Trigonal CoNiC2O6 from first principles

The starting structure is that of CoCO3 (R-3c), with half of the Co replaced by Ni in one ordered arrangement.

PBE: plane-wave DFT (VASP), gave the structure
PET-OMat-S: machine-learned potential, relaxed for itself

Computing times, on virtual CPUs of a shared server
Method | k-points | One run
PBE (VASP) | 6×6×6 | 2.6 min on 8 CPUs
PET-OMat-S | n/a | under 1 s on 1 CPU
One run is the wall time to compute the 10-atom cell from scratch, at fixed geometry with those k-points, plus any analysis of its bands, orbitals and charges, which differs between methods.

The formation energy's elemental references include diamond-cubic C. Bulk CoNiC2O6 was computed with one antiparallel order, which can lower its symmetry. At its relaxed geometry under PBE, the parallel order ends about 20 meV per magnetic atom higher, and no other order was tried.

The crystal is trigonal (R-3). Its primitive cell in JSON:
{"lattice_angstrom": [[2.3306, -4.9844, 1.3456], [-2.3306, -4.9844, 1.3456], [0.0, -4.9844, -2.6912]], "species": ["C", "C", "O", "O", "O", "O", "O", "O", "Co", "Ni"], "fractional": [[0.7492, 0.7492, 0.7492], [0.2508, 0.2508, 0.2508], [0.0268, 0.752, 0.4696], [0.752, 0.4696, 0.0268], [0.5304, 0.9732, 0.248], [0.4696, 0.0268, 0.752], [0.9732, 0.248, 0.5304], [0.248, 0.5304, 0.9732], [0.5, 0.5, 0.5], [0.0, 0.0, 0.0]]}

At 0 K, PET-OMat-S finds no imaginary vibration in a supercell of 80 atoms.

Property | PBE | PET-OMat-S
Band gap (eV) | 0.52 | n/a
Formation energy (eV/atom) | −1.136 | n/a
Spin moment per atom (μB) | 0.10 | n/a
Volume per atom (Å³) | 9.38 | 9.52

In PBE the valence edge is mainly Co d; the conduction edge is mainly Co d. Local-orbital LDA in the program CP2K has no result, as it didn't converge within the allowed steps.